Relaxed structures: Mo4S4Se3Te

One point defect at a time was put into Mo4S4Se3Te: Se vacancy (site 1 of 3); Te-on-Mo antisite (site 1 of 4); Te interstitial. The perfect cell has 24 atoms. Its lattice was held, and the atoms relaxed.

Mo4S4Se3Te (Cm), relaxed in r2SCAN+D3(BJ):
{"group": "Cm", "cell": {"a": 26.586, "b": 3.265, "c": 5.65, "beta": 102.25}, "sites": [["Mo", "2a", 0.1352, 0, 0.1388], ["Mo", "2a", 0.1355, 0.5, 0.6324], ["Mo", "2a", 0.3662, 0.5, 0.866], ["Mo", "2a", 0.3665, 0, 0.3661], ["S", "2a", 0.1924, 0, 0.8602], ["S", "2a", 0.1937, 0.5, 0.3595], ["S", "2a", 0.3081, 0, 0.6409], ["S", "2a", 0.3083, 0.5, 0.1418], ["Se", "2a", 0.0704, 0.5, 0.2377], ["Se", "2a", 0.4308, 0, 0.7648], ["Se", "2a", 0.4311, 0.5, 0.2631], ["Te", "2a", 0.0615, 0, 0.7289]]}

Mo4S4Se3Te (Cm), relaxed in rVV10:
{"group": "Cm", "cell": {"a": 26.742, "b": 3.319, "c": 5.742, "beta": 102.4}, "sites": [["Mo", "2a", 0.1338, 0.5, 0.6334], ["Mo", "2a", 0.1341, 0, 0.1339], ["Mo", "2a", 0.3642, 0, 0.3611], ["Mo", "2a", 0.3645, 0.5, 0.8681], ["S", "2a", 0.1924, 0, 0.5259], ["S", "2a", 0.1926, 0.5, 0.0253], ["S", "2a", 0.3055, 0, 0.9714], ["S", "2a", 0.3068, 0.5, 0.4745], ["Se", "2a", 0.0682, 0, 0.4002], ["Se", "2a", 0.0686, 0.5, 0.9028], ["Se", "2a", 0.4302, 0, 0.0973], ["Te", "2a", 0.4391, 0.5, 0.6062]]}

A neutral Se vacancy (site 1 of 3) in Mo4S4Se3Te (Cm), 24-atom cell, spin-polarized, relaxed in r2SCAN+D3(BJ):
23
Lattice="1.1436 -3.2646 -5.5328 -1.1436 -3.2646 5.5328 -12.1489 1.6323 -5.4001" pbc="T T T"
Se -10.023 -1.632 -6.895
S -6.895 -1.632 -6.303
Mo -2.29 -3.265 -6.237
S -4.129 -3.264 -4.679
Mo -8.743 -1.634 -4.726
Se -10.582 -3.256 -4.155
Se -10.578 -0.007 -4.154
Te -0.798 -3.265 -3.989
S -7.476 -3.297 -3.481
S -7.478 0.032 -3.482
Mo -2.876 -4.897 -3.434
Mo -2.875 -1.632 -3.433
S -4.732 -4.895 -1.908
Mo -9.325 -3.234 -1.942
S -4.734 -1.635 -1.909
Mo -9.328 -0.032 -1.936
Se -1.594 -4.898 -1.267
Se -1.594 -1.631 -1.267
Mo -3.429 -3.264 -0.699
S -8.04 -1.634 -0.737
Mo -9.881 -1.628 0.765
S -5.271 -3.265 0.855
Te -1.934 -3.264 1.556

A neutral Se vacancy (site 1 of 3) in Mo4S4Se3Te (Cm), 24-atom cell, spin-polarized, relaxed in rVV10:
23
Lattice="1.1632 -3.3189 -5.6226 -1.1632 -3.3189 5.6226 -12.2067 1.6595 -5.4566" pbc="T T T"
Se -10.083 -1.659 -6.98
S -6.905 -1.659 -6.376
Mo -2.296 -3.32 -6.336
S -4.16 -3.318 -4.751
Mo -8.776 -1.659 -4.774
Se -10.65 -3.311 -4.195
Se -10.65 -0.007 -4.195
Te -0.775 -3.319 -4.049
Mo -2.892 -4.979 -3.487
S -7.496 -3.35 -3.511
Mo -2.891 -1.659 -3.487
S -7.495 0.032 -3.511
S -4.772 -4.976 -1.935
Mo -9.372 -3.285 -1.942
S -4.775 -1.662 -1.937
Mo -9.372 -0.033 -1.942
Se -1.585 -4.98 -1.284
Se -1.584 -1.659 -1.283
Mo -3.454 -3.319 -0.707
S -8.068 -1.659 -0.721
Mo -9.935 -1.659 0.805
S -5.322 -3.32 0.872
Te -1.93 -3.319 1.586

A neutral Te-on-Mo antisite (site 1 of 4) in Mo4S4Se3Te (Cm), 24-atom cell, relaxed in r2SCAN+D3(BJ):
24
Lattice="1.1436 -3.2646 -5.5328 -1.1436 -3.2646 5.5328 -12.1489 1.6323 -5.4001" pbc="T T T"
Se -9.996 -1.632 -6.872
S -6.938 -1.632 -6.247
S -4.138 -3.262 -4.707
Mo -8.752 -1.632 -4.668
Se -10.646 -3.179 -4.081
Se -10.647 -0.086 -4.081
Te -0.807 -3.266 -4.012
Mo -2.89 -4.897 -3.462
Mo -2.888 -1.633 -3.46
S -7.405 -3.165 -3.396
S -7.405 -0.099 -3.395
S -4.746 -4.898 -1.932
Mo -9.322 -3.241 -1.943
S -4.741 -1.632 -1.935
Mo -9.322 -0.023 -1.943
Se -11.201 -1.631 -1.46
Se -1.607 -4.897 -1.295
Se -1.604 -1.633 -1.294
S -7.937 -1.632 -0.807
Mo -3.445 -3.264 -0.731
Mo -3.442 -0.001 -0.73
S -5.284 -3.267 0.826
Te -9.812 -1.634 0.839
Te -1.956 -3.264 1.518

A neutral Te-on-Mo antisite (site 1 of 4) in Mo4S4Se3Te (Cm), 24-atom cell, relaxed in rVV10:
24
Lattice="1.1632 -3.3189 -5.6226 -1.1632 -3.3189 5.6226 -12.2067 1.6595 -5.4566" pbc="T T T"
Se -10.061 -1.66 -6.968
S -6.955 -1.66 -6.333
S -4.167 -3.315 -4.774
Te -8.678 -4.979 -4.723
Mo -8.787 -1.66 -4.725
Te -0.784 -3.319 -4.066
Se -10.729 -3.227 -4.133
Se -10.729 -0.092 -4.134
Mo -2.908 -4.978 -3.51
Mo -2.904 -1.659 -3.508
S -7.407 -3.199 -3.42
S -7.408 -0.12 -3.42
S -4.786 -4.979 -1.953
Mo -9.37 -3.291 -1.958
S -4.777 -1.658 -1.955
Mo -9.37 -0.029 -1.958
Se -11.29 -1.66 -1.459
Se -1.597 -4.977 -1.306
Se -1.594 -1.66 -1.304
S -7.955 -1.66 -0.811
Mo -3.471 -3.318 -0.733
Mo -3.467 0 -0.733
S -5.334 -3.322 0.849
Te -1.953 -3.318 1.554

A neutral Te interstitial in Mo4S4Se3Te (Cm), 24-atom cell, relaxed in r2SCAN+D3(BJ):
25
Lattice="1.1436 -3.2646 -5.5328 -1.1436 -3.2646 5.5328 -12.1489 1.6323 -5.4001" pbc="T T T"
Se -9.333 -2.397 -8.208
S -6.221 -2.353 -7.545
Se -11.732 -0.73 -7.025
Mo -8.067 -2.371 -6.028
Te -10.175 -3.995 -5.49
Se -9.812 -0.73 -5.39
Mo -2.76 -2.363 -4.871
S -6.843 -3.994 -4.78
S -6.795 -0.732 -4.794
S -4.574 -2.363 -3.288
Mo -8.672 -3.995 -3.231
Mo -8.607 -0.73 -3.218
Se -1.636 -2.362 -2.711
Se -10.477 -2.329 -2.675
Mo -3.308 -4.031 -2.067
Mo -3.311 -0.694 -2.066
S -7.369 -2.373 -2.014
S -5.121 -3.976 -0.53
Mo -9.211 -2.354 -0.495
S -5.128 -0.749 -0.529
Te -1.774 -4.011 0.173
Te -1.775 -0.715 0.173
Mo -3.847 -2.362 0.717
S -5.715 -2.362 2.222
Se -2.575 -2.364 2.891

A neutral Te interstitial in Mo4S4Se3Te (Cm), 24-atom cell, relaxed in rVV10:
25
Lattice="1.1632 -3.3189 -5.6226 -1.1632 -3.3189 5.6226 -12.2067 1.6595 -5.4566" pbc="T T T"
Se -9.39 -2.439 -8.306
S -6.228 -2.389 -7.634
Se -11.767 -0.742 -7.117
Mo -8.094 -2.415 -6.09
Te -10.245 -4.062 -5.546
Se -9.858 -0.743 -5.43
Mo -2.771 -2.402 -4.967
S -6.861 -4.061 -4.822
S -6.813 -0.744 -4.838
S -4.605 -2.402 -3.346
Mo -8.716 -4.062 -3.249
Mo -8.643 -0.742 -3.228
Se -1.645 -2.401 -2.771
Se -10.553 -2.366 -2.683
Mo -3.329 -4.103 -2.102
Mo -3.332 -0.7 -2.101
S -7.396 -2.416 -2.014
S -5.163 -4.039 -0.541
Mo -9.258 -2.39 -0.468
S -5.17 -0.764 -0.541
Te -1.762 -4.077 0.172
Te -1.762 -0.727 0.172
Mo -3.873 -2.401 0.725
S -5.765 -2.401 2.255
Se -2.574 -2.403 2.937
